CsNaCd2P2 (P4mm)

This crystal was derived from CsNaMg2P2 (P4mm) by replacing Mg by Cd.

Method
VASP relaxed the cell in HSE06, with PBE PAW potentials (Na_pv, P, Cd, Cs_sv), a 450 eV cutoff, Gaussian smearing of 0.02 eV, 25% exact exchange screened at 0.2 1/Å, and energies, forces and stresses corrected to twice the k-points along each axis by r2SCAN's change. That geometry also served for PBEsol+SOC (GPAW). A copy was also relaxed with r2SCAN (VASP).

Computing times, on virtual CPUs of a shared Intel Xeon server
Method | k-points | One run
HSE06 (VASP) | 5×5×3 | not given
r2SCAN (VASP) | 6×6×3 | not given
PBEsol+SOC (GPAW) | 6×6×3 | 58 s on 2 CPUs
r2SCAN (Quantum ESPRESSO) | 6×6×3 | not given
mTASK (VASP) | 6×6×3 | not given
B3PW91 (VASP) | 3×3×2 | not given
One run is the wall time to compute the 6-atom cell from scratch, at fixed geometry with those k-points, plus any analysis of its bands, orbitals and charges, which differs between methods. Semilocal runs correct the energies, forces and stresses of HSE06 (VASP) for a coarse k-mesh, and a single run's time leaves them out.

The formation energy's elemental references include orthorhombic P.

Structure
The crystal is tetragonal (P4mm). Its primitive cell in POSCAR format:
CsNaCd2P2
1.0
4.4063 0 0
0 4.4063 0
0 0 8.7004
Na Cd P Cs
1 2 2 1
Direct
0.5 0.5 0.3522
0.5 0 0.6181
0 0.5 0.6181
0 0 0.4234
0.5 0.5 0.7915
0 0 0.9931

Stability
At 0 K, PBEsol in the program VASP finds no imaginary vibration at the zone centre, though the machine-learned potential MACE-MPA-0 finds it unstable against strain.

Properties
Property | HSE06 | r2SCAN | PBEsol+SOC
Band gap (eV) | 0.84 | 0.62 | 0.15
Formation energy (eV/atom) | −0.336 | −0.400 | n/a
Volume per atom (Å³) | 28.15 | 28.11 | n/a
Harmonic-mean electron mass (m_e) | n/a | 0.130 | n/a
Harmonic-mean hole mass (m_e) | n/a | 0.52 | n/a

In HSE06 the gap is indirect. mTASK in the program VASP disagrees on the band gap, giving 1.90 eV. The hybrid B3PW91 in the program VASP disagrees on the band gap, giving 1.29 eV.